ScY2Al3N6 (P3m1)

ScY2Al3N6 was modelled from ScIn2Al3N6 (P3m1; itself made from InN by substitution) by replacing In by Y.

How was it computed?
Structure relaxed by PBEsol in the program VASP. Also run on that structure: the hybrid HSEsol (VASP). Relaxed separately: the machine-learned potential MACE-MPA-0 and r2SCAN (VASP).

Computing times, on virtual CPUs of a shared server
Method | k-points | Work | Runs | Total CPU time
PBEsol (VASP) | 9×9×2 | 4 cells of 12 atoms, relaxed | 43 | 48 min
r2SCAN (VASP) | 9×9×2 | 2 cells of 12 atoms, relaxed | 19 | 2 h
HSEsol (VASP) | 5×5×1 | 4 cells of 12 atoms, fixed geometry | 4 | 88 min
MACE-MPA-0 | n/a | 4 cells of 12 atoms, relaxed, some with phonons and elastic constants | 232 | 4.7 min
This crystal was computed as one of a series. A total includes any relaxation, mostly from another method's geometry, and further runs for band edges, spin states, other properties or references, whose cells and meshes can differ.

A machine-learned potential finds that this structure, once disturbed, distorts and gains at least 95 meV per atom.

Where are the atoms?
The crystal is trigonal (P3m1). Its primitive cell in POSCAR format:
ScY2Al3N6
1.0
1.6619 -2.8786 0
-3.3239 0 0
0 0 -16.7723
N Al Sc Y
6 3 1 2
Direct
0 0 0.9097
0.3333 0.6667 0.7167
0.6667 0.3333 0.5218
0 0 0.35
0.3333 0.6667 0.2026
0.6667 0.3333 0.0558
0 0 0.0219
0.3333 0.6667 0.3158
0.6667 0.3333 0.169
0 0 0.4765
0.3333 0.6667 0.852
0.6667 0.3333 0.6582

Y has 4 N at 2.15 to 2.29 Å; Sc has 4 N at 2.06 to 2.12 Å; Al has 4 N at 1.88 to 2.00 Å.

What does the calculation predict?
Band gap (eV): PBEsol gives 2.37, HSEsol gives 3.42, r2SCAN gives 2.82
Formation energy (eV/atom): PBEsol gives −1.380, MACE-MPA-0 gives −1.297, r2SCAN gives −1.507
Volume per atom (Å³): PBEsol gives 13.37, MACE-MPA-0 gives 13.83, r2SCAN gives 13.51
Harmonic-mean hole mass (m_e): PBEsol gives 3.14, r2SCAN gives 3.08

In PBEsol the gap is indirect; the valence edge is mainly N p; the conduction edge is mainly Y d and Sc d.

What is known of its stability?
At 0 K, MACE-MPA-0 finds it unstable, with imaginary vibration at the zone centre (down to 34i cm⁻¹).